Relaxed structures: Cu3SbSe4

The amount of Cd in Cu3SbSe4 was varied, by putting it in place of one Cu atom (site 1 of 2) in cells of 32 and 16 atoms. In each cell the atoms and the lattice relaxed.

Cu3SbSe4 (I-42m), relaxed in PBE (VASP):
{"group": "I-42m", "cell": {"a": 5.734, "c": 11.414}, "sites": [["Cu", "2b", 0, 0, 0.5], ["Cu", "4d", 0, 0.5, 0.25], ["Sb", "2a", 0, 0, 0], ["Se", "8i", 0.2324, 0.2324, 0.3657]]}

Cu3SbSe4 (I-42m), relaxed in LAK (VASP):
{"group": "I-42m", "cell": {"a": 5.763, "c": 11.53}, "sites": [["Cu", "2b", 0, 0, 0.5], ["Cu", "4d", 0, 0.5, 0.25], ["Sb", "2a", 0, 0, 0], ["Se", "8i", 0.2381, 0.2381, 0.3679]]}

Cd substituting for Cu (site 1 of 2) in Cu3SbSe4 (I-42m), 8.33% Cd, relaxed in PBE (VASP):
{"group": "I-4", "cell": {"a": 8.177, "c": 23.041}, "sites": [["Cd", "2b", 0, 0, 0.5], ["Cu", "2a", 0, 0, 0], ["Cu", "2c", 0, 0.5, 0.25], ["Cu", "2d", 0, 0.5, 0.75], ["Cu", "4e", 0, 0, 0.2513], ["Cu", "4f", 0, 0.5, 0.0033], ["Cu", "8g", 0.2423, 0.7519, 0.1278], ["Sb", "8g", 0.2433, 0.25, 0.1273], ["Se", "8g", 0.0158, 0.2483, 0.8061], ["Se", "8g", 0.0182, 0.7298, 0.5645], ["Se", "8g", 0.0197, 0.251, 0.3072], ["Se", "8g", 0.0199, 0.7519, 0.0579]]}

Cd substituting for Cu (site 1 of 2) in Cu3SbSe4 (I-42m), 16.7% Cd, relaxed in PBE (VASP):
16
Lattice="-2.9182 2.9108 -5.7936 2.9182 -2.9108 -5.7936 -5.8528 -5.838 0" pbc="T T T"
Cu -2.922 -0.004 -8.679
Cu -0.004 -2.915 -8.613
Se -1.356 -1.35 -7.37
Se -4.621 -4.396 -7.23
Cu -0.007 -5.742 -5.791
Sb -2.85 -2.931 -5.803
Sb 2.842 -2.899 -5.803
Cu -0.001 -0.088 -5.791
Se -4.352 -1.245 -4.369
Se -1.493 1.237 -4.369
Se -1.33 -4.486 -4.197
Se 1.322 -1.344 -4.197
Cu -2.931 -5.834 -2.966
Cd -5.849 -2.923 -2.924
Se -1.57 -1.569 -1.576
Se -4.158 -4.361 -1.437
